Computed properties of Bi2TeSe (R-3m)

The starting structure is that of BiTe (Fm-3m), with half of the Te replaced by Se in one ordered arrangement.

PBEsol: plane-wave DFT (VASP), gave the structure
PET-OMat-S: machine-learned potential, relaxed for itself

Computing times, on virtual CPUs of a shared server
Method | k-points | One run
PBEsol (VASP) | 9×9×9 | 63 s on 1 CPU
PET-OMat-S | n/a | under 1 s on 1 CPU
One run is the wall time to compute the 4-atom cell from scratch, at fixed geometry with those k-points, plus any analysis of its bands, orbitals and charges, which differs between methods.

The density of states is a broadened average over interpolated bands, and can be 20% or more from the value at the Fermi level itself. The Fermi velocity is from interpolated bands, which at times puts it 10 to 20% too low.

The crystal is trigonal (R-3m). Its primitive cell in POSCAR format:
Bi2TeSe
1.0
2.3349 4.0442 0
-2.3349 4.0442 0
0 -2.6961 6.2281
Se Te Bi
1 1 2
Direct
0.5 0.5 0.5
0 0 0
0.2409 0.2409 0.7226
0.7591 0.7591 0.2774

Property | PBEsol | PET-OMat-S
Formation energy (eV/atom) | −0.149 | −0.118
Volume per atom (Å³) | 29.40 | 30.47
Bulk modulus (GPa) | n/a | 47
Density of states at E_F (states/eV per atom) | 0.52 | n/a
Highest phonon at Γ (cm⁻¹) | 129 | 123
Mean Fermi velocity (10⁵ m/s) | 9.7 | n/a

It has no band gap in PBEsol, and the states at the Fermi level are mainly Bi p. With 12×12×12 k-points in place of 9×9×9, PBEsol gives a mean Fermi velocity of 10.5 × 10⁵ m/s.

At 0 K, PBEsol finds no imaginary vibration at the zone centre, though PET-OMat-S finds it unstable, with imaginary vibration in a supercell of 32 atoms (down to 50i cm⁻¹).